Relaxed structures: Nb2Rh3Zn

Films of Nb2Rh3Zn with (110) faces were cut to different thicknesses. Each has the bulk's composition, and bare surfaces. The in-plane lattice was held at the bulk's, and all atoms relaxed.

The (110) surface of Nb2Rh3Zn (P4/mmm), 4.1 Å film, relaxed in r2SCAN:
12
Lattice="10.6193 0 0 0 4.1039 0 0 0 15.0358" pbc="T T F"
Nb 1.744 2.052 6.358
Nb 8.875 2.052 6.358
Rh 0 0 6.621
Rh 3.19 0 6.578
Rh 7.429 0 6.578
Zn 5.31 2.052 6.769
Zn 5.31 0 8.267
Rh 0 2.052 8.415
Rh 3.19 2.052 8.457
Rh 7.429 2.052 8.457
Nb 1.744 0 8.678
Nb 8.875 0 8.678

The (110) surface of Nb2Rh3Zn (P4/mmm), 4.1 Å film, relaxed in PBEsol:
12
Lattice="10.6047 0 0 0 4.0721 0 0 0 15.0358" pbc="T T F"
Nb 1.752 2.036 6.374
Nb 8.852 2.036 6.374
Rh 0 0 6.632
Rh 3.213 0 6.585
Rh 7.392 0 6.585
Zn 5.302 2.036 6.74
Zn 5.302 0 8.296
Rh 0 2.036 8.404
Rh 3.213 2.036 8.451
Rh 7.392 2.036 8.451
Nb 1.752 0 8.662
Nb 8.852 0 8.662

The (110) surface of Nb2Rh3Zn (P4/mmm), 6.1 Å film, relaxed in r2SCAN:
18
Lattice="10.6193 0 0 0 4.1039 0 0 0 17.0716" pbc="T T F"
Zn 5.31 2.052 6.254
Rh 3.64 0 6.525
Rh 6.979 0 6.525
Rh 0 0 6.624
Nb 2.058 2.052 6.622
Nb 8.562 2.052 6.622
Nb 1.848 0 8.536
Zn 5.31 0 8.536
Nb 8.771 0 8.536
Rh 0 2.052 8.536
Rh 3.754 2.052 8.536
Rh 6.865 2.052 8.536
Rh 0 0 10.447
Nb 2.058 2.052 10.449
Nb 8.562 2.052 10.449
Rh 3.64 0 10.547
Rh 6.979 0 10.547
Zn 5.31 2.052 10.818

The (110) surface of Nb2Rh3Zn (P4/mmm), 6.1 Å film, relaxed in PBEsol:
18
Lattice="10.6047 0 0 0 4.0721 0 0 0 17.0716" pbc="T T F"
Zn 5.302 2.036 6.269
Rh 3.635 0 6.542
Rh 6.97 0 6.542
Rh 0 0 6.641
Nb 2.042 2.036 6.631
Nb 8.562 2.036 6.631
Nb 1.845 0 8.536
Zn 5.302 0 8.536
Nb 8.759 0 8.536
Rh 0 2.036 8.536
Rh 3.741 2.036 8.536
Rh 6.864 2.036 8.536
Rh 0 0 10.431
Nb 2.042 2.036 10.44
Nb 8.562 2.036 10.44
Rh 3.635 0 10.529
Rh 6.97 0 10.529
Zn 5.302 2.036 10.803

The (110) surface of Nb2Rh3Zn (P4/mmm), 8.1 Å film, relaxed in r2SCAN:
24
Lattice="10.6193 0 0 0 4.1039 0 0 0 19.1074" pbc="T T F"
Zn 5.31 2.052 6.286
Rh 3.583 0 6.49
Rh 7.036 0 6.49
Rh 0 0 6.633
Nb 2.006 2.052 6.638
Nb 8.613 2.052 6.638
Zn 5.31 0 8.438
Rh 0 2.052 8.52
Rh 3.762 2.052 8.51
Rh 6.857 2.052 8.51
Nb 1.894 0 8.592
Nb 8.725 0 8.592
Nb 1.894 2.052 10.516
Nb 8.725 2.052 10.516
Rh 0 0 10.587
Rh 3.762 0 10.597
Rh 6.857 0 10.597
Zn 5.31 2.052 10.669
Nb 2.006 0 12.47
Nb 8.613 0 12.47
Rh 0 2.052 12.475
Rh 3.583 2.052 12.617
Rh 7.036 2.052 12.617
Zn 5.31 0 12.822

The (110) surface of Nb2Rh3Zn (P4/mmm), 8.1 Å film, relaxed in PBEsol:
24
Lattice="10.6047 0 0 0 4.0721 0 0 0 19.1074" pbc="T T F"
Zn 5.302 2.036 6.302
Rh 3.578 0 6.518
Rh 7.027 0 6.518
Rh 0 0 6.648
Nb 1.988 2.036 6.657
Nb 8.617 2.036 6.657
Zn 5.302 0 8.448
Rh 0 2.036 8.527
Rh 3.749 2.036 8.523
Rh 6.856 2.036 8.523
Nb 1.89 0 8.598
Nb 8.715 0 8.598
Nb 1.89 2.036 10.509
Nb 8.715 2.036 10.509
Rh 0 0 10.581
Rh 3.749 0 10.585
Rh 6.856 0 10.585
Zn 5.302 2.036 10.66
Nb 1.988 0 12.451
Nb 8.617 0 12.451
Rh 0 2.036 12.459
Rh 3.578 2.036 12.59
Rh 7.027 2.036 12.59
Zn 5.302 0 12.806
